Relaxed structures: PdAu5In2

The amount of Zn in PdAu5In2 was varied, by putting it in place of one In atom in cells of 64, 32 and 16 atoms. In each cell the atoms and the lattice relaxed.

Zn substituting for In in PdAu5In2 (Pbam), 6.25% Zn, relaxed in r2SCAN:
64
Lattice="-6.0615 0.002 7.8501 6.0615 -0.002 7.8501 -0.004 12.0168 0" pbc="T T T"
Au 0.015 9.013 0.057
In -1.417 1.432 1.963
Au 1.451 1.488 1.963
Au -1.442 10.522 1.963
Zn 1.346 10.651 1.963
Au 2.913 9.126 3.822
Au -2.987 2.938 3.917
Au 0.038 3.055 3.939
Pd -3.038 6.025 3.931
Au -0.018 6.026 3.947
Pd 3.033 6.014 3.94
Au 0.015 9.013 3.868
Au -3.022 9.068 3.937
Au -3.007 12.001 3.93
Pd 0.019 11.987 3.935
In -1.43 1.413 5.904
Au 1.494 1.501 5.896
Au -1.551 4.495 5.886
Au 4.511 4.493 5.889
In -4.457 4.574 5.887
In 1.604 4.572 5.888
Au -4.518 7.544 5.907
In -1.612 7.473 5.903
Au 1.544 7.542 5.868
In 4.45 7.471 5.872
Au -1.502 10.492 5.929
In 1.432 10.573 5.899
Pd 0.003 0.002 7.848
Au -2.996 2.912 7.841
Au -6.023 3.057 7.836
Pd -3.029 6.016 7.835
Pd 3.023 6.023 7.844
Au 6.044 6.024 7.828
Au -0.048 8.935 7.84
Au 3.04 9.066 7.838
Pd -6.043 11.989 7.84
Au 3.054 11.999 7.846
Au 3.074 2.936 7.858
Au 0.04 3.077 7.859
Au 0 6.006 7.864
Au -3.092 11.981 7.937
Au -3.149 9.128 7.954
In -1.417 1.435 9.813
Au 1.494 1.495 9.813
Au -1.587 4.487 9.813
Au 4.528 4.5 9.813
In -4.469 4.555 9.813
In 1.619 4.58 9.813
In -1.623 7.449 9.813
In 4.466 7.447 9.813
Au -4.537 7.464 9.813
Au 1.554 7.561 9.813
Au -1.451 10.495 9.813
In 1.441 10.567 9.813
Au -3.092 11.981 11.688
Pd 0.003 0.002 11.778
Au -2.996 2.912 11.785
Au 0.04 3.077 11.766
Au 0 6.006 11.761
Au -0.048 8.935 11.786
In -1.43 1.413 13.722
Au 1.494 1.501 13.729
Au -1.502 10.492 13.696
In 1.432 10.573 13.726

Zn substituting for In in PdAu5In2 (Pbam), 6.25% Zn, relaxed in PBEsol:
64
Lattice="-5.9941 0.0048 7.8085 5.9941 -0.0048 7.8085 -0.0096 11.9062 0" pbc="T T T"
Au 0.004 8.938 0.046
In -1.401 1.423 1.952
Au 1.463 1.466 1.952
Au -1.502 4.456 1.952
Au 1.491 7.428 1.952
Au -1.445 10.419 1.952
Zn 1.352 10.526 1.952
Au 2.895 9.015 3.83
Au 2.936 11.865 3.837
Au -2.955 2.93 3.902
Au 0.039 3.012 3.916
Pd -3.001 5.967 3.908
Au -0.013 5.969 3.921
Pd 2.988 5.961 3.914
Au 0.004 8.938 3.858
Au -2.984 11.897 3.901
Pd 0.013 11.879 3.903
In 4.401 7.401 5.846
Au 1.506 7.472 5.846
In -1.418 1.403 5.868
Au 1.493 1.486 5.861
Au 4.475 4.449 5.854
In -4.412 4.532 5.855
Au -1.519 4.454 5.859
In 1.582 4.527 5.858
In -1.594 7.405 5.867
Au -4.488 7.477 5.866
Au -1.503 10.396 5.882
In 1.41 10.476 5.869
Au -2.967 2.909 7.806
Au 3.039 2.925 7.81
Au -5.955 3.017 7.797
Au 0.035 3.026 7.813
Pd -3.006 5.965 7.799
Au -0.004 5.951 7.815
Pd 2.993 5.962 7.805
Au -0.054 8.874 7.806
Au 2.986 8.971 7.808
Pd -5.981 11.884 7.81
Pd -0.012 11.905 7.809
Au 3.01 11.892 7.812
Au -3.099 9.02 7.883
Au -3.058 11.869 7.876
In -1.411 1.425 9.761
Au 1.491 1.49 9.761
In -4.423 4.522 9.761
Au -1.542 4.451 9.761
In 1.592 4.531 9.761
In -1.603 7.381 9.761
In 4.415 7.378 9.761
Au 1.511 7.473 9.761
Au -1.478 10.404 9.761
In 1.414 10.473 9.761
Au -2.967 2.909 11.715
Au 0.035 3.026 11.709
Au -0.004 5.951 11.706
Au -0.054 8.874 11.715
Au 2.986 8.971 11.713
Pd -0.012 11.905 11.712
Au -1.503 10.396 13.64
In -1.418 1.403 13.653
Au 1.493 1.486 13.66
In 1.41 10.476 13.652
Au -0.013 5.969 15.601

Zn substituting for In in PdAu5In2 (Pbam), 12.5% Zn, relaxed in r2SCAN:
32
Lattice="-5.8584 0.0416 -4.1699 5.8584 -0.0416 -4.1699 0.0834 -11.6153 0" pbc="T T T"
Au 0.034 -2.866 -8.289
Au 1.531 -10.262 -6.255
In -1.339 -10.236 -6.255
Au -1.404 -7.276 -6.255
In 1.593 -7.192 -6.255
In -1.505 -4.404 -6.255
Au 1.499 -4.278 -6.255
Au -1.403 -1.448 -6.255
Zn 1.362 -1.378 -6.255
Au 3.013 -8.764 -4.187
Au -2.845 -8.722 -4.153
Au 0.101 -8.703 -4.196
Pd -2.886 -5.784 -4.17
Au 0.049 -5.785 -4.166
Pd 2.972 -5.826 -4.17
Au -5.81 -5.744 -4.173
Au -2.926 -2.862 -4.163
Au 0.034 -2.866 -4.221
Au 2.933 -2.903 -4.177
Au 2.888 -0.068 -4.213
Pd -0.015 -0.007 -4.161
Pd 5.844 -0.048 -4.179
Au -5.757 -8.662 -4.144
Au -2.971 -0.027 -4.127
In -1.312 -10.233 -2.085
Au 1.558 -10.145 -2.085
Au -1.394 -7.292 -2.085
In 1.591 -7.196 -2.085
In -1.497 -4.408 -2.085
Au 1.481 -4.307 -2.085
Au -1.501 -1.494 -2.085
In 1.392 -1.387 -2.085

Zn substituting for In in PdAu5In2 (Pbam), 12.5% Zn, relaxed in PBEsol:
32
Lattice="-5.8109 0.046 -4.1208 5.8109 -0.046 -4.1208 0.0919 -11.5522 0" pbc="T T T"
Au 0.023 -2.856 -8.199
In -1.318 -10.179 -6.181
Au 1.534 -10.187 -6.181
Au -1.383 -7.237 -6.181
In 1.585 -7.158 -6.181
In -1.492 -4.375 -6.181
Au 1.482 -4.258 -6.181
Au -1.4 -1.446 -6.181
Zn 1.362 -1.378 -6.181
Au 0.023 -2.856 -4.163
Au 2.869 -0.065 -4.163
Au -2.81 -8.671 -4.107
Au 0.111 -8.657 -4.139
Au 3.001 -8.717 -4.135
Au -5.7 -8.611 -4.103
Au 0.052 -5.757 -4.122
Pd 2.952 -5.794 -4.122
Au -5.759 -5.711 -4.12
Pd -2.859 -5.748 -4.119
Au 2.9 -2.885 -4.13
Au -2.911 -2.839 -4.112
Pd 5.803 -0.057 -4.118
Au -2.942 -0.019 -4.079
Pd -0.008 -0.011 -4.123
In -1.291 -10.174 -2.06
Au 1.557 -10.098 -2.06
Au -1.373 -7.245 -2.06
In 1.583 -7.162 -2.06
In -1.481 -4.377 -2.06
Au 1.468 -4.291 -2.06
Au -1.489 -1.478 -2.06
In 1.385 -1.385 -2.06

Zn substituting for In in PdAu5In2 (Pbam), 25% Zn, relaxed in r2SCAN:
16
Lattice="0 0 4.0194 6.0265 -0.0237 0 -0.0485 11.593 0" pbc="T T T"
Au 3.012 2.814 0
Au 0.029 2.926 0
Pd 2.98 5.801 0
Au 5.999 5.81 0
Au 2.955 8.739 0
Au 0.042 8.755 0
Au 2.89 11.497 0
Pd -0.04 11.579 0
In 4.583 1.336 2.01
Au 1.482 1.366 2.01
Au 4.47 4.299 2.01
In 1.561 4.411 2.01
In 4.42 7.193 2.01
Au 1.499 7.33 2.01
Au 4.537 10.092 2.01
Zn 1.33 10.224 2.01

Zn substituting for In in PdAu5In2 (Pbam), 25% Zn, relaxed in PBEsol:
16
Lattice="0 0 4.0374 5.8856 -0.03 0 -0.0597 11.5095 0" pbc="T T T"
Au 2.944 2.808 0
Au 0.028 2.889 0
Au -0.025 5.785 0
Pd 2.906 5.755 0
Au -0.002 8.689 0
Au 2.867 8.671 0
Au 2.822 11.421 0
Pd -0.054 11.488 0
In 4.471 1.326 2.019
Au 1.463 1.357 2.019
Au 4.386 4.264 2.019
In 1.518 4.377 2.019
In 4.312 7.132 2.019
Au 1.437 7.285 2.019
Au 4.394 10.018 2.019
Zn 1.309 10.14 2.019
